Relaxed structures: Hf3ZrO8

Biaxial strain was applied to Hf3ZrO8 in the (001) plane. Positive strain is tensile. Indices refer to the conventional cell of the ordered crystal (Pmm2). On the tetragonal axes of the simpler crystal in which Zr and Hf aren't told apart, (001) is of the type {001}. The atoms and the rest of the lattice relaxed, so that the only stress is the imposed one.

Hf3ZrO8 (Pmm2), -1.6% biaxial strain in the (001) plane, relaxed in PBE (VASP):
{"group": "Pmm2", "cell": {"a": 3.54, "b": 7.078, "c": 5.28}, "sites": [["Hf", "1b", 0, 0.5, 0.9989], ["Hf", "2h", 0.5, 0.2508, 0.5], ["O", "1c", 0.5, 0, 0.3055], ["O", "1c", 0.5, 0, 0.8008], ["O", "1d", 0.5, 0.5, 0.3036], ["O", "1d", 0.5, 0.5, 0.8042], ["O", "2g", 0, 0.2514, 0.1975], ["O", "2g", 0, 0.2524, 0.6955], ["Zr", "1a", 0, 0, 0.0009]]}

Hf3ZrO8 (Pmm2), -0.8% biaxial strain in the (001) plane, relaxed in PBE (VASP):
{"group": "Pmm2", "cell": {"a": 3.569, "b": 7.136, "c": 5.26}, "sites": [["Hf", "1b", 0, 0.5, 0.9988], ["Hf", "2h", 0.5, 0.2509, 0.5], ["O", "1c", 0.5, 0, 0.3064], ["O", "1c", 0.5, 0, 0.8019], ["O", "1d", 0.5, 0.5, 0.3044], ["O", "1d", 0.5, 0.5, 0.8049], ["O", "2g", 0, 0.2515, 0.1966], ["O", "2g", 0, 0.2525, 0.6946], ["Zr", "1a", 0, 0, 0.0011]]}

Hf3ZrO8 (Pmm2), +0.8% biaxial strain in the (001) plane, relaxed in PBE (VASP):
{"group": "Pmm2", "cell": {"a": 3.627, "b": 7.251, "c": 5.225}, "sites": [["Hf", "1b", 0, 0.5, 0.9984], ["Hf", "2h", 0.5, 0.2511, 0.5], ["O", "1c", 0.5, 0, 0.309], ["O", "1c", 0.5, 0, 0.8046], ["O", "1d", 0.5, 0.5, 0.3063], ["O", "1d", 0.5, 0.5, 0.8067], ["O", "2g", 0, 0.2516, 0.1943], ["O", "2g", 0, 0.2529, 0.6924], ["Zr", "1a", 0, 0, 0.0014]]}

Hf3ZrO8 (Pmm2), +1.6% biaxial strain in the (001) plane, relaxed in PBE (VASP):
{"group": "Pmm2", "cell": {"a": 3.655, "b": 7.308, "c": 5.21}, "sites": [["Hf", "1b", 0, 0.5, 0.9981], ["Hf", "2h", 0.5, 0.2512, 0.5], ["O", "1c", 0.5, 0, 0.3106], ["O", "1c", 0.5, 0, 0.8063], ["O", "1d", 0.5, 0.5, 0.3074], ["O", "1d", 0.5, 0.5, 0.8078], ["O", "2g", 0, 0.2517, 0.1929], ["O", "2g", 0, 0.2531, 0.691], ["Zr", "1a", 0, 0, 0.0016]]}

Hf3ZrO8 (Pmm2), +1.6% biaxial strain in the (001) plane, other dimensions held, relaxed in PBE (VASP):
{"group": "Pmm2", "cell": {"a": 3.655, "b": 7.308, "c": 5.241}, "sites": [["Hf", "1b", 0, 0.5, 0.9981], ["Hf", "2h", 0.5, 0.2512, 0.5], ["O", "1c", 0.5, 0, 0.3124], ["O", "1c", 0.5, 0, 0.8082], ["O", "1d", 0.5, 0.5, 0.3094], ["O", "1d", 0.5, 0.5, 0.8097], ["O", "2g", 0, 0.2517, 0.1911], ["O", "2g", 0, 0.2531, 0.6892], ["Zr", "1a", 0, 0, 0.0017]]}
